Relaxed structures: Mg2ZrIr3

In Mg2ZrIr3, one Zr atom in 8 was replaced by Ti or Hf. All runs used one cell of 48 atoms, in which the atoms and the lattice relaxed.

Mg2ZrIr3 (P2/m), relaxed in r2SCAN:
{"group": "P2/m", "cell": {"a": 4.482, "b": 6.285, "c": 7.066, "beta": 108.29}, "sites": [["Ir", "2j", 0.5, 0.2412, 0], ["Ir", "4o", 0.1671, 0.2462, 0.3343], ["Mg", "1a", 0, 0, 0], ["Mg", "1b", 0, 0.5, 0], ["Mg", "2m", 0.3323, 0, 0.6647], ["Zr", "2n", 0.3385, 0.5, 0.6773]]}

Mg2ZrIr3 (P2/m), relaxed in PBEsol:
{"group": "P2/m", "cell": {"a": 4.465, "b": 6.255, "c": 7.036, "beta": 108.26}, "sites": [["Ir", "2j", 0.5, 0.2419, 0], ["Ir", "4o", 0.1674, 0.2472, 0.3347], ["Mg", "1a", 0, 0, 0], ["Mg", "1b", 0, 0.5, 0], ["Mg", "2m", 0.3323, 0, 0.6649], ["Zr", "2n", 0.3383, 0.5, 0.677]]}

Ti substituting for Zr in Mg2ZrIr3 (P2/m), 1 in 8, relaxed in r2SCAN:
48
Lattice="-2.2224 6.6835 -6.2738 2.2224 -6.6835 -6.2738 -6.7113 -6.6983 0" pbc="T T T"
Mg -4.477 -4.468 -12.54
Ti -4.481 -8.853 -9.411
Mg -6.707 -6.704 -9.411
Zr -4.47 -4.552 -9.411
Zr -2.226 -2.16 -9.411
Zr -2.236 2.156 -9.411
Ir 0.049 -2.225 -7.851
Ir -4.483 -11.105 -7.838
Ir -2.3 -8.927 -7.85
Ir -4.479 -6.764 -7.839
Ir -0.012 -6.681 -7.786
Ir -6.708 -4.466 -7.819
Ir -2.237 -4.456 -7.82
Ir -4.469 -2.247 -7.816
Ir -6.7 -0.013 -7.785
Ir -2.231 -0.001 -7.782
Ir -4.47 2.229 -7.814
Ir -2.227 4.455 -7.816
Mg -4.482 -8.938 -6.276
Mg -6.702 -6.69 -6.273
Mg -2.253 -6.698 -6.283
Mg -4.477 -4.468 -6.281
Mg -0.004 -4.433 -6.279
Mg -6.704 -2.254 -6.272
Mg -2.238 -2.243 -6.273
Mg -4.476 -0.014 -6.265
Mg -2.227 2.251 -6.269
Mg -4.46 4.44 -6.274
Ir -4.478 -6.697 -4.763
Ir -0.009 -6.684 -4.766
Ir -2.234 0.003 -4.762
Ir -4.486 -11.149 -4.728
Ir -2.247 -8.931 -4.732
Ir -2.247 -4.455 -4.734
Ir -6.706 -4.421 -4.709
Ir -4.522 -2.243 -4.698
Ir -0.005 -2.229 -4.731
Ir -6.701 -0.08 -4.709
Ir -4.459 2.227 -4.728
Ir -2.173 4.458 -4.696
Zr -4.481 -8.854 -3.137
Mg -6.713 -6.689 -3.137
Mg -2.245 -6.69 -3.137
Zr -4.49 -4.521 -3.137
Zr -2.251 -2.158 -3.137
Mg -4.468 -0.013 -3.137
Zr -2.211 2.174 -3.137
Mg -6.702 -6.69 -0.001

Ti substituting for Zr in Mg2ZrIr3 (P2/m), 1 in 8, relaxed in PBEsol:
48
Lattice="-2.2117 6.6564 -6.2448 2.2117 -6.6564 -6.2448 -6.6888 -6.6743 0" pbc="T T T"
Mg -4.462 -4.455 -12.481
Ti -4.468 -8.824 -9.367
Zr -4.454 -4.534 -9.367
Zr -2.218 -2.155 -9.367
Mg 0.001 -0.003 -9.367
Zr -2.228 2.149 -9.367
Ir -4.47 -11.06 -7.808
Ir -2.295 -8.895 -7.818
Ir -4.465 -6.74 -7.806
Ir -0.014 -6.654 -7.754
Ir -6.685 -4.447 -7.79
Ir -2.229 -4.436 -7.79
Ir -4.453 -2.244 -7.787
Ir 0.048 -2.218 -7.821
Ir -6.675 -0.016 -7.754
Ir -4.452 2.221 -7.784
Ir -2.219 4.434 -7.788
Ir -2.223 -0.001 -7.75
Mg -2.248 -6.672 -6.254
Mg -4.462 -4.455 -6.253
Mg -4.468 -8.903 -6.244
Mg -6.68 -6.665 -6.244
Mg -0.006 -4.416 -6.25
Mg -6.68 -2.247 -6.246
Mg -2.23 -2.234 -6.245
Mg -4.459 -0.016 -6.236
Mg -2.217 2.24 -6.24
Mg -4.442 4.422 -6.245
Ir -4.474 -11.104 -4.7
Ir -2.241 -8.9 -4.703
Ir -4.463 -6.672 -4.735
Ir -0.012 -6.658 -4.74
Ir -6.682 -4.403 -4.682
Ir -2.24 -4.435 -4.706
Ir -4.507 -2.239 -4.671
Ir -0.007 -2.222 -4.702
Ir -6.676 -0.083 -4.683
Ir -2.226 0.002 -4.736
Ir -4.441 2.22 -4.7
Ir -2.163 4.438 -4.669
Zr -4.468 -8.823 -3.122
Mg -6.691 -6.664 -3.122
Mg -2.239 -6.665 -3.122
Zr -4.473 -4.503 -3.122
Zr -2.245 -2.152 -3.122
Mg -4.449 -0.014 -3.122
Zr -2.202 2.166 -3.122
Mg -6.68 -6.665 -0.001

Hf substituting for Zr in Mg2ZrIr3 (P2/m), 1 in 8, relaxed in r2SCAN:
48
Lattice="-2.2291 6.7018 -6.2837 2.2291 -6.7018 -6.2837 -6.7298 -6.716 0" pbc="T T T"
Hf -4.494 -8.88 -9.426
Mg -6.728 -6.718 -9.426
Zr -4.486 -4.551 -9.426
Zr -2.242 -2.167 -9.426
Zr -2.237 2.16 -9.426
Ir -4.497 -11.17 -7.833
Ir -2.261 -8.951 -7.835
Ir -4.49 -6.722 -7.807
Ir -0.011 -6.704 -7.799
Ir -6.726 -4.475 -7.83
Ir -2.246 -4.468 -7.831
Ir -4.483 -2.249 -7.83
Ir 0.005 -2.24 -7.835
Ir -6.719 -0.01 -7.799
Ir -2.239 -0.004 -7.798
Ir -4.477 2.235 -7.83
Ir -2.232 4.461 -7.83
Mg -2.257 -11.168 -6.283
Mg -4.494 -8.96 -6.285
Mg -6.728 -6.715 -6.284
Mg -2.252 -6.71 -6.285
Mg -4.487 -4.466 -6.285
Mg -0.007 -4.456 -6.284
Mg -6.723 -2.258 -6.283
Mg -2.243 -2.251 -6.284
Mg -4.481 -0.008 -6.283
Mg -2.236 2.246 -6.283
Mg -4.473 4.45 -6.284
Ir -4.49 -6.712 -4.769
Ir -0.01 -6.705 -4.769
Ir -6.719 -0.02 -4.761
Ir -2.241 -0.003 -4.769
Ir -4.497 -11.176 -4.737
Ir -2.254 -8.951 -4.738
Ir -6.726 -4.468 -4.735
Ir -2.248 -4.467 -4.737
Ir -4.49 -2.249 -4.733
Ir -0.003 -2.241 -4.737
Ir -4.476 2.234 -4.737
Ir -2.225 4.461 -4.733
Zr -4.494 -8.876 -3.142
Mg -2.251 -6.709 -3.142
Zr -4.49 -4.545 -3.142
Zr -2.245 -2.167 -3.142
Mg -4.481 -0.009 -3.142
Mg -0.001 0.002 -3.142
Zr -2.233 2.164 -3.142
Mg -6.728 -6.715 0

Hf substituting for Zr in Mg2ZrIr3 (P2/m), 1 in 8, relaxed in PBEsol:
48
Lattice="-2.2185 6.675 -6.2538 2.2185 -6.675 -6.2538 -6.7074 -6.6924 0" pbc="T T T"
Hf -4.481 -8.849 -9.381
Mg -6.706 -6.694 -9.381
Zr -4.47 -4.533 -9.381
Zr -2.235 -2.162 -9.381
Zr -2.227 2.153 -9.381
Ir -4.484 -11.127 -7.801
Ir -2.255 -8.919 -7.803
Ir -4.476 -6.696 -7.772
Ir -0.014 -6.678 -7.766
Ir -6.703 -4.457 -7.8
Ir -2.239 -4.448 -7.8
Ir -4.467 -2.245 -7.799
Ir 0.002 -2.235 -7.803
Ir -6.695 -0.012 -7.766
Ir -2.231 -0.004 -7.766
Ir -4.46 2.227 -7.8
Ir -2.223 4.44 -7.8
Mg -2.253 -11.126 -6.253
Mg -4.481 -8.926 -6.254
Mg -6.706 -6.692 -6.254
Mg -2.246 -6.684 -6.255
Mg -4.471 -4.451 -6.255
Mg -0.008 -4.44 -6.254
Mg -6.699 -2.251 -6.254
Mg -2.236 -2.242 -6.254
Mg -4.464 -0.009 -6.253
Mg -2.227 2.235 -6.254
Mg -4.455 4.433 -6.254
Ir -4.485 -11.132 -4.708
Ir -2.249 -8.92 -4.708
Ir -4.476 -6.687 -4.741
Ir -0.012 -6.679 -4.742
Ir -6.703 -4.452 -4.707
Ir -2.241 -4.448 -4.708
Ir -4.474 -2.244 -4.705
Ir -0.005 -2.235 -4.708
Ir -6.694 -0.021 -4.735
Ir -2.232 -0.003 -4.742
Ir -4.458 2.227 -4.708
Ir -2.216 4.44 -4.705
Zr -4.481 -8.845 -3.127
Mg -2.245 -6.683 -3.127
Zr -4.474 -4.527 -3.127
Zr -2.238 -2.161 -3.127
Mg -4.464 -0.01 -3.127
Mg -0.001 0.001 -3.127
Zr -2.223 2.156 -3.127
Mg -6.706 -6.692 0
